Trigonal Zr2RuAl3 from first principles

Zr2RuAl3 was built from Hf2RuAl3 (R-3m) by replacing Hf by Zr.

We optimised the atoms and lattice with plane-wave r2SCAN in our DFT code, keeping the symmetry. For comparison we relaxed it with the hybrid HSE06 (our DFT code).

Computing times, on virtual CPUs of a shared AMD EPYC server
Method | k-points | One run
r2SCAN (our DFT code) | 8×8×8 | 33 s on 1 CPU
LAK (VASP) | 8×8×8 | not given
HSE06 (our DFT code) | 7×7×7 | 55 s on 4 CPUs
HISS (our DFT code) | 7×7×7 | 46 s on 4 CPUs
One run is the wall time to compute the 6-atom cell from scratch, at fixed geometry with those k-points, plus any analysis of its bands, orbitals and charges, which differs between methods.

The plasma energy is the unscreened one, from the bands' slopes on the Fermi surface, which was sampled on a fine grid of its own, and not on the k-mesh. It is not the plasmon's energy, which is shifted by transitions between bands. Among metals that have been measured, Drude fits to optical data mostly come within 10% of such values for simple and noble metals. They are up to about 40% lower for transition metals and their compounds, and lower still for strongly correlated ones. The mean over directions is a root mean square. The resistivity is only the part that phonons cause in a perfect, ordered crystal, by the Boltzmann equation with harmonic phonons and no thermal expansion. In tests, half of 74 compounds measured 1.1 to 2 times r2SCAN's value, or 1.2 to 2.1 times PBEsol's, in part from their defects. A quarter measured more, carbides often several times as much, and a few about a third less than was computed. With a mean free path under about 3 nm a real metal's resistivity begins to saturate. That is left out, and may be why PBEsol puts titanium's and vanadium's about 25% high. Vanadium's is 60% high in r2SCAN, which makes its coupling too strong. The mean over directions is the inverse of the mean conductivity, and is near a polycrystal's value. HSE06 tends to make a metal's bands too wide and its moments too large, so a GGA is often nearer to measurement.

The crystal is trigonal, R-3m (No. 166, hexagonal axes), with a = 5.276 Å, c = 12.750 Å. Its sites are Al 9d (0, 1/2, 1/2); Ru 3a (0, 0, 0); Zr 6c (0, 0, 0.3711).

At 0 K, r2SCAN finds no imaginary vibration in a supercell of 48 atoms.

Method | Formation energy (eV/atom) | Volume per atom (Å³) | Resistivity from phonons at 300 K (mean over directions), in μΩ cm | Drude plasma energy (mean over directions), in eV
r2SCAN | −0.674 | 17.08 | 46.5 | 3.61
HSE06 | −0.697 | 16.97 | n/a | n/a

It has no band gap in r2SCAN. It has none in HSE06 or HISS either. PBEsol in our DFT code disagrees on the resistivity from phonons at 300 K (mean over directions), giving 58.6 μΩ cm.